Computed properties of Ni2CuAl4 (R3m)

The starting structure is that of Al (Fm-3m), with 2/7 of the Al replaced by Ni and 1/7 of the Al replaced by Cu in one ordered arrangement.

The geometry is from r2SCAN (our DFT code, 500 eV cutoff) under symmetry constraints. Single-point runs followed with the hybrid HSE06 (our DFT code). Values from PBEsol (our DFT code) and the machine-learned potential PET-OMat-S follow a separate relaxation.

Computing times, on virtual CPUs of a shared AMD EPYC server
Method | k-points | One run
r2SCAN (our DFT code) | 15×15×15 | 3.4 min on 1 CPU
r2SCAN (VASP) | 15×15×15 | not given
PBEsol (our DFT code) | 15×15×15 | 1.9 min on 1 CPU
r2SCAN+rVV10 (our DFT code) | 15×15×15 | 2.2 min on 1 CPU
HSE06 (our DFT code) | 14×14×14 | 1.8 min on 16 CPUs
PET-OMat-S | n/a | under 1 s on 1 CPU
One run is the wall time to compute the 7-atom cell from scratch, at fixed geometry with those k-points, plus any analysis of its bands, orbitals and charges, which differs between methods.

The properties listed below are for a state with no moment on Ni. HSE06 tends to make a metal's bands too wide and its moments too large, so a GGA is often nearer to measurement. The density of states is a broadened average over interpolated bands, and can be 20% or more from the value at the Fermi level itself.

Property | Method and value
Formation energy (eV/atom) | r2SCAN gives −0.184, PBEsol gives −0.190, PET-OMat-S gives −0.204
Volume per atom (Å³) | r2SCAN gives 13.24, PBEsol gives 13.25, PET-OMat-S gives 13.56
Bulk modulus (GPa) | PET-OMat-S gives 118
Density of states at E_F (states/eV per atom) | r2SCAN gives 0.42, HSE06 gives 0.30, PBEsol gives 0.45
Highest phonon at Γ (cm⁻¹) | PBEsol gives 372, PET-OMat-S gives 371

It has no band gap in r2SCAN. It has none in HSE06 either. The force field EAM disagrees on the bulk modulus, giving 83 GPa.

At 0 K, PBEsol finds no imaginary vibration at the zone centre.

data_Ni2CuAl4
_symmetry_space_group_name_H-M 'R3m'
_symmetry_Int_Tables_number 160
_cell_length_a 2.747
_cell_length_b 2.747
_cell_length_c 42.518
_cell_angle_alpha 90
_cell_angle_beta 90
_cell_angle_gamma 120
loop_
_atom_site_label
_atom_site_fract_x
_atom_site_fract_y
_atom_site_fract_z
Al1 0 0 0.9969
Al2 0 0 0.7186
Al3 0 0 0.854
Al4 0 0 0.5756
Ni1 0 0 0.4281
Ni2 0 0 0.2862
Cu1 0 0 0.1407